Relaxed structures from a DFT study of Sb on Si's site in Si3N4 (P63/m)

They can include metastable forms, forms that only their symmetry keeps from distorting, and reference structures, such as a clean host or a free molecule. Many lattices were held, and may come from another functional.

A supercell with the defect (48 N, 1 Sb and 35 Si atoms, charge +1), relaxed in r2SCAN:
84
Lattice="3.8027 -6.5864 5.8111 -7.6053 0 5.8111 -3.8027 -6.5864 -5.8111" pbc="T T T"
N -2.784 -8.768 -2.174
N -2.42 -4.595 -2.181
N -6.245 -6.417 -2.142
Si -4.013 -3.928 -2.089
N -1.114 -11.076 -0.91
Si -3.595 -9.278 -0.731
N -5.165 -8.557 -0.712
N -9.002 -6.806 -0.735
N -1.457 -6.76 -0.736
Si -6.22 -5.451 -0.704
Si -1.59 -5.035 -0.72
N -4.814 -4.44 -0.672
N -1.382 -1.96 -0.737
Sb -0.291 -10.47 0.729
N -7.604 -8.785 0.729
N -2.725 -8.828 0.73
N 0.025 -8.569 0.73
Si -6.014 -8.112 0.734
Si -8.982 -7.742 0.727
Si -1.435 -7.648 0.731
N -6.202 -6.392 0.744
N -2.416 -4.589 0.736
N -3.802 -2.196 0.722
Si -2.209 -1.527 0.726
Si -4.008 -3.911 0.758
Si -2.523 -12.082 2.221
Si -5.425 -11.668 2.163
N -3.841 -10.988 2.172
Si -3.598 -9.278 2.188
N -5.172 -8.557 2.182
N -9.001 -6.805 2.192
N -1.463 -6.761 2.196
Si -6.209 -5.441 2.187
Si 1.369 -5.414 2.167
Si -9.146 -5.088 2.214
Si -1.596 -5.035 2.193
N -7.58 -4.393 2.196
N -4.816 -4.42 2.189
N -0.003 -4.376 2.185
Si -7.383 -2.677 2.181
Si 0.211 -2.661 2.178
N -1.374 -1.96 2.183
N -1.112 -11.084 2.364
Si -7.813 -10.502 3.547
N -6.237 -11.212 3.627
N -2.785 -8.773 3.63
N -0.019 -8.806 3.611
Si -6.008 -8.105 3.637
Si 1.579 -8.128 3.615
Si -8.993 -7.745 3.643
Si -1.395 -7.742 3.629
N -6.201 -6.386 3.639
N 1.342 -6.413 3.589
N -2.434 -4.599 3.639
Si -4.017 -3.909 3.629
N -6.586 -2.167 3.63
N -3.801 -2.205 3.624
Si -2.212 -1.543 3.645
Si -5.177 -1.165 3.626
N -7.605 -8.794 3.662
Si -5.349 -11.68 5.047
Si 1.28 -5.493 5.043
N -3.781 -10.982 5.068
Si -3.583 -9.267 5.085
N -5.167 -8.557 5.087
N -1.409 -6.798 5.082
Si -6.225 -5.406 5.068
Si -1.623 -5.075 5.084
N -7.606 -4.374 5.084
N -4.831 -4.393 5.064
N -0.036 -4.401 5.089
Si -7.395 -2.657 5.082
N -6.119 -11.253 6.536
N -2.781 -8.768 6.536
Si -5.94 -8.023 6.532
Si -1.383 -7.749 6.534
N 1.404 -6.378 6.536
N -6.163 -6.331 6.522
N -2.456 -4.632 6.53
Si -4.025 -3.908 6.506
N -6.592 -2.158 6.537
N -4.832 -4.406 7.947
N -5.169 -8.557 7.98
N -1.403 -6.798 7.984

A supercell with the defect (120 N, 1 Sb and 89 Si atoms, charge +1), relaxed in r2SCAN:
210
Lattice="0 -13.1728 0 -11.408 -6.5864 0 0 0 -14.5277" pbc="T T T"
N -9.919 -17.835 -13.801
N -3.801 -15.36 -13.802
N -6.585 -15.349 -13.801
N -11.378 -15.145 -13.802
Si -9.737 -14.596 -13.801
Si -5.185 -14.329 -13.801
N -2.397 -12.957 -13.801
N -9.952 -12.901 -13.801
N -6.26 -11.216 -13.801
Si -7.828 -10.485 -13.801
Sb -0.287 -10.461 -13.802
N -7.598 -8.774 -13.802
N -2.721 -8.827 -13.801
N -10.391 -8.741 -13.801
Si -6.009 -8.1 -13.801
Si -8.977 -7.737 -13.801
Si -1.434 -7.641 -13.801
N -6.188 -6.377 -13.801
N -2.417 -4.589 -13.801
Si -4.008 -3.904 -13.801
Si -2.208 -1.522 -13.801
N -8.971 -15.134 -12.352
N -3.842 -10.983 -12.353
N -5.163 -8.546 -12.355
N -4.807 -4.414 -12.35
Si -9.144 -18.261 -12.309
Si -7.383 -15.846 -12.344
N -5.211 -13.38 -12.348
Si -2.523 -12.075 -12.306
Si -10.022 -11.983 -12.336
Si -5.433 -11.661 -12.348
N -8.628 -10.967 -12.339
Si -3.596 -9.274 -12.339
Si -11.195 -9.242 -12.345
N -8.997 -6.802 -12.337
N -1.46 -6.758 -12.331
Si -6.201 -5.434 -12.346
Si -1.596 -5.029 -12.337
N -7.579 -4.389 -12.333
N -0.001 -4.372 -12.345
N -1.375 -1.956 -12.344
N -1.109 -11.075 -12.165
N -10.026 -17.79 -10.887
N -6.588 -15.346 -10.892
Si -9.817 -14.687 -10.898
Si -5.185 -14.33 -10.889
N -10.006 -12.964 -10.902
N -2.451 -13.001 -10.862
N -6.243 -11.211 -10.89
Si -7.817 -10.49 -10.885
N -10.387 -8.756 -10.89
N -7.593 -8.78 -10.889
N -2.784 -8.774 -10.895
N -0.008 -8.794 -10.919
Si -6.004 -8.103 -10.893
Si -8.978 -7.75 -10.884
Si -1.395 -7.738 -10.893
N -6.185 -6.382 -10.896
N -2.424 -4.595 -10.883
Si -4.017 -3.916 -10.888
N -3.813 -2.205 -10.897
Si -2.222 -1.544 -10.882
Si -0.204 -10.509 -10.803
Si -9.187 -18.247 -9.427
Si -7.397 -15.849 -9.441
N -8.986 -15.147 -9.449
N -5.217 -13.382 -9.44
Si -10.027 -12.02 -9.439
Si -2.439 -12.034 -9.421
Si -5.401 -11.66 -9.439
N -11.407 -10.981 -9.443
N -8.628 -10.998 -9.44
N -3.807 -10.982 -9.444
N -1.023 -11.023 -9.396
Si -11.196 -9.264 -9.439
Si -3.595 -9.267 -9.437
N -5.174 -8.559 -9.442
N -9.01 -6.795 -9.437
N -1.41 -6.796 -9.443
Si -6.221 -5.436 -9.439
Si -1.59 -5.067 -9.437
N -7.602 -4.394 -9.442
N -4.821 -4.418 -9.44
N -1.375 -1.978 -9.438
N -10.028 -17.792 -7.984
N -6.592 -15.351 -7.99
Si -9.817 -14.696 -7.99
Si -5.187 -14.334 -7.988
N -9.999 -12.974 -7.991
N -2.405 -12.982 -7.98
N -6.233 -11.207 -7.989
Si -7.817 -10.503 -7.987
Si -0.206 -10.507 -7.966
N -10.389 -8.765 -7.988
N -7.605 -8.788 -7.989
N -2.783 -8.769 -7.989
N -0.001 -8.791 -7.994
Si -6.014 -8.111 -7.989
Si -8.985 -7.749 -7.986
Si -1.383 -7.748 -7.988
N -6.196 -6.387 -7.99
N -2.428 -4.623 -7.988
Si -4.013 -3.92 -7.988
N -3.807 -2.204 -7.991
Si -2.215 -1.532 -7.985
Si -9.187 -18.247 -6.538
Si -7.396 -15.852 -6.538
N -8.983 -15.15 -6.538
N -5.215 -13.384 -6.538
Si -10.027 -12.024 -6.538
Si -2.429 -12.028 -6.538
Si -5.397 -11.66 -6.538
N -8.625 -11.004 -6.537
N -3.804 -10.983 -6.538
N -1.023 -11.011 -6.538
Si -11.198 -9.268 -6.538
Si -3.594 -9.266 -6.538
N -5.177 -8.561 -6.538
N -9.012 -6.797 -6.538
N -1.407 -6.799 -6.538
Si -6.221 -5.438 -6.538
Si -1.591 -5.074 -6.538
N -7.601 -4.396 -6.538
N -4.821 -4.419 -6.538
N 0.001 -4.398 -6.538
N -1.376 -1.982 -6.538
N -10.028 -17.792 -5.091
N -6.592 -15.351 -5.085
Si -9.817 -14.696 -5.085
Si -5.187 -14.334 -5.087
N -9.999 -12.974 -5.084
N -2.405 -12.982 -5.095
N -6.233 -11.207 -5.086
Si -7.817 -10.503 -5.088
Si -0.206 -10.507 -5.109
N -10.389 -8.765 -5.087
N -7.605 -8.788 -5.085
N -2.783 -8.769 -5.086
N -0.001 -8.791 -5.081
Si -6.014 -8.111 -5.086
Si -8.985 -7.749 -5.089
Si -1.383 -7.748 -5.087
N -6.196 -6.387 -5.085
N -2.428 -4.623 -5.087
Si -4.013 -3.92 -5.087
N -3.807 -2.204 -5.084
Si -2.215 -1.532 -5.09
Si -2.439 -12.034 -3.654
N -1.023 -11.023 -3.68
Si -9.187 -18.247 -3.648
Si -7.397 -15.849 -3.634
N -8.986 -15.147 -3.627
N -5.217 -13.382 -3.635
Si -10.027 -12.02 -3.636
Si -5.401 -11.66 -3.636
N -11.407 -10.981 -3.633
N -8.628 -10.998 -3.635
N -3.807 -10.982 -3.631
Si -11.196 -9.264 -3.637
Si -3.595 -9.266 -3.638
N -5.174 -8.559 -3.633
N -9.01 -6.795 -3.638
N -1.41 -6.796 -3.632
Si -6.221 -5.436 -3.636
Si -1.59 -5.067 -3.638
N -7.602 -4.394 -3.634
N -4.821 -4.418 -3.635
N -1.375 -1.978 -3.638
Si -0.204 -10.509 -2.272
N -10.026 -17.79 -2.188
N -6.588 -15.346 -2.183
Si -9.817 -14.687 -2.177
Si -5.185 -14.33 -2.186
N -10.006 -12.964 -2.173
N -2.451 -13.001 -2.213
N -6.243 -11.211 -2.185
Si -7.817 -10.49 -2.19
N -10.387 -8.757 -2.185
N -7.593 -8.78 -2.186
N -2.784 -8.774 -2.18
N -0.008 -8.794 -2.157
Si -6.004 -8.103 -2.182
Si -8.978 -7.75 -2.192
Si -1.395 -7.738 -2.182
N -6.185 -6.381 -2.179
N -2.424 -4.595 -2.192
Si -4.017 -3.916 -2.187
N -3.813 -2.205 -2.179
Si -2.222 -1.544 -2.193
N -1.109 -11.075 -0.911
Si -9.144 -18.261 -0.766
Si -2.523 -12.075 -0.769
Si -7.383 -15.846 -0.731
N -8.971 -15.134 -0.723
N -5.211 -13.38 -0.727
Si -10.022 -11.983 -0.739
Si -5.433 -11.661 -0.727
N -8.628 -10.967 -0.736
N -3.842 -10.983 -0.722
Si -3.596 -9.274 -0.736
Si -11.195 -9.242 -0.73
N -5.163 -8.546 -0.72
N -8.997 -6.802 -0.739
N -1.46 -6.758 -0.744
Si -6.201 -5.434 -0.729
Si -1.596 -5.029 -0.738
N -7.579 -4.389 -0.742
N -4.807 -4.414 -0.725
N -0.001 -4.372 -0.729
N -1.375 -1.956 -0.731

A supercell with the defect (48 N, 1 Sb and 35 Si atoms, charge +1), relaxed in HSE06:
84
Lattice="3.7991 -6.5802 5.8041 -7.5982 0 5.8041 -3.7991 -6.5802 -5.8041" pbc="T T T"
N -2.779 -8.761 -2.172
N -2.419 -4.594 -2.18
N -6.236 -6.414 -2.142
Si -4.011 -3.925 -2.089
N -1.112 -11.064 -0.902
Si -3.588 -9.271 -0.73
N -5.158 -8.552 -0.712
N -8.991 -6.8 -0.735
N -1.452 -6.756 -0.736
Si -6.215 -5.45 -0.704
Si -1.589 -5.031 -0.72
N -4.811 -4.438 -0.673
N -1.378 -1.963 -0.736
Sb -0.288 -10.464 0.727
N -7.595 -8.779 0.728
N -2.722 -8.819 0.728
N 0.025 -8.572 0.728
Si -6.007 -8.108 0.732
Si -8.97 -7.736 0.725
Si -1.43 -7.644 0.729
N -6.195 -6.39 0.742
N -2.415 -4.587 0.734
N -3.798 -2.196 0.72
Si -2.205 -1.53 0.725
Si -4.005 -3.909 0.755
Si -2.519 -12.073 2.216
Si -5.419 -11.656 2.161
N -3.835 -10.979 2.169
Si -3.591 -9.271 2.185
N -5.165 -8.553 2.179
N -8.991 -6.8 2.189
N -1.457 -6.756 2.192
Si -6.204 -5.44 2.184
Si 1.367 -5.414 2.164
Si -9.137 -5.084 2.211
Si -1.594 -5.032 2.189
N -7.572 -4.39 2.192
N -4.812 -4.418 2.186
N -0.002 -4.374 2.182
Si -7.373 -2.677 2.178
Si 0.214 -2.662 2.174
N -1.37 -1.962 2.18
N -1.111 -11.07 2.353
Si -7.807 -10.494 3.543
N -6.232 -11.204 3.623
N -2.78 -8.765 3.625
N -0.017 -8.799 3.606
Si -6.001 -8.102 3.632
Si 1.579 -8.124 3.61
Si -8.981 -7.739 3.637
Si -1.39 -7.735 3.624
N -6.195 -6.384 3.634
N 1.344 -6.41 3.585
N -2.431 -4.597 3.634
Si -4.014 -3.908 3.623
N -6.577 -2.167 3.625
N -3.796 -2.205 3.619
Si -2.208 -1.546 3.64
Si -5.168 -1.165 3.621
N -7.597 -8.788 3.657
Si -5.343 -11.67 5.04
Si 1.28 -5.491 5.037
N -3.777 -10.973 5.061
Si -3.576 -9.261 5.078
N -5.16 -8.552 5.08
N -1.403 -6.791 5.075
Si -6.22 -5.405 5.062
Si -1.62 -5.07 5.078
N -7.598 -4.372 5.077
N -4.827 -4.392 5.057
N -0.034 -4.398 5.083
Si -7.385 -2.657 5.075
N -6.118 -11.245 6.528
N -2.776 -8.76 6.528
Si -5.935 -8.021 6.524
Si -1.378 -7.742 6.526
N 1.405 -6.376 6.528
N -6.158 -6.33 6.514
N -2.453 -4.629 6.522
Si -4.022 -3.907 6.498
N -6.583 -2.158 6.528
N -4.828 -4.405 7.938
N -5.162 -8.553 7.97
N -1.398 -6.791 7.974

A supercell with the defect (48 N, 1 Sb and 35 Si atoms, charge +1), relaxed in PBEsol:
84
Lattice="3.8129 -6.6042 5.8211 -7.6259 0 5.8211 -3.8129 -6.6042 -5.8211" pbc="T T T"
N -2.777 -8.792 -2.178
N -2.432 -4.597 -2.186
N -6.268 -6.45 -2.145
Si -4.036 -3.94 -2.093
N -1.129 -11.119 -0.918
Si -3.588 -9.309 -0.733
N -5.167 -8.589 -0.712
N -9.022 -6.814 -0.736
N -1.459 -6.768 -0.739
Si -6.246 -5.479 -0.705
Si -1.598 -5.036 -0.722
N -4.838 -4.458 -0.672
N -1.376 -1.978 -0.739
Sb -0.315 -10.495 0.729
N -2.712 -8.86 0.731
N -7.623 -8.81 0.731
N 0.03 -8.59 0.731
Si -6.025 -8.148 0.734
Si -8.996 -7.753 0.728
Si -1.429 -7.659 0.731
N -6.223 -6.423 0.745
N -2.428 -4.593 0.737
N -3.811 -2.205 0.722
Si -2.208 -1.548 0.727
Si -4.03 -3.922 0.759
Si -2.541 -12.131 2.224
Si -5.444 -11.688 2.166
N -3.851 -11.019 2.173
Si -3.592 -9.308 2.192
N -5.175 -8.59 2.185
N -9.021 -6.813 2.195
N -1.465 -6.77 2.2
Si -6.234 -5.468 2.191
Si 1.366 -5.442 2.17
Si -9.177 -5.089 2.216
Si -1.603 -5.038 2.197
N -7.6 -4.406 2.198
N -4.84 -4.437 2.193
N -0.001 -4.39 2.189
Si -7.387 -2.688 2.185
Si 0.227 -2.673 2.181
N -1.367 -1.977 2.187
N -1.126 -11.128 2.373
N -6.26 -11.234 3.632
Si -7.845 -10.53 3.552
N -2.778 -8.796 3.635
N -0.018 -8.833 3.613
Si 1.589 -8.168 3.619
Si -6.018 -8.141 3.643
Si -9.007 -7.758 3.648
Si -1.387 -7.755 3.634
N -6.223 -6.417 3.645
N 1.339 -6.447 3.592
N -2.446 -4.603 3.645
Si -4.039 -3.92 3.634
N -6.589 -2.172 3.635
N -3.809 -2.213 3.63
Si -5.179 -1.159 3.632
N -7.624 -8.82 3.67
Si -2.21 -1.564 3.652
Si -5.369 -11.699 5.056
N -3.791 -11.013 5.075
Si -3.577 -9.296 5.093
N -5.169 -8.59 5.093
N -1.403 -6.807 5.09
Si 1.272 -5.525 5.051
Si -6.25 -5.433 5.076
Si -1.631 -5.079 5.093
N -7.625 -4.387 5.092
N -4.856 -4.408 5.071
N -0.036 -4.415 5.099
Si -7.4 -2.668 5.09
N -6.145 -11.269 6.547
N -2.775 -8.79 6.547
Si -5.947 -8.06 6.543
Si -1.375 -7.762 6.545
N -6.181 -6.361 6.532
N 1.405 -6.411 6.547
N -2.47 -4.639 6.541
Si -4.048 -3.918 6.516
N -6.596 -2.164 6.547
N -5.171 -8.591 7.994
N -1.396 -6.806 7.997
N -4.856 -4.422 7.959
